Relaxed structures: TaPtSe4

Hydrostatic pressure was applied to TaPtSe4. The atoms and the lattice relaxed at each pressure.

TaPtSe4 (C2/m), at 1 GPa, relaxed in PBE+D3(BJ) (VASP):
{"group": "C2/m", "cell": {"a": 12.923, "b": 3.602, "c": 6.218, "beta": 118.64}, "sites": [["Pt", "2d", 0, 0.5, 0.5], ["Se", "4i", 0.1322, 0, 0.4673], ["Se", "4i", 0.1346, 0.5, 0.9615], ["Ta", "2a", 0, 0, 0]]}

TaPtSe4 (C2/m), at 2 GPa, relaxed in PBE+D3(BJ) (VASP):
{"group": "C2/m", "cell": {"a": 12.796, "b": 3.588, "c": 6.189, "beta": 118.83}, "sites": [["Pt", "2d", 0, 0.5, 0.5], ["Se", "4i", 0.1345, 0, 0.4695], ["Se", "4i", 0.1363, 0.5, 0.9636], ["Ta", "2a", 0, 0, 0]]}

TaPtSe4 (C2/m), at 3 GPa, relaxed in PBE+D3(BJ) (VASP):
{"group": "C2/m", "cell": {"a": 12.691, "b": 3.576, "c": 6.158, "beta": 118.91}, "sites": [["Pt", "2d", 0, 0.5, 0.5], ["Se", "4i", 0.1366, 0, 0.4713], ["Se", "4i", 0.1378, 0.5, 0.9652], ["Ta", "2a", 0, 0, 0]]}

TaPtSe4 (C2/m), at 4 GPa, relaxed in PBE+D3(BJ) (VASP):
{"group": "C2/m", "cell": {"a": 12.603, "b": 3.563, "c": 6.121, "beta": 118.87}, "sites": [["Pt", "2d", 0, 0.5, 0.5], ["Se", "4i", 0.1386, 0, 0.4729], ["Se", "4i", 0.139, 0.5, 0.9665], ["Ta", "2a", 0, 0, 0]]}
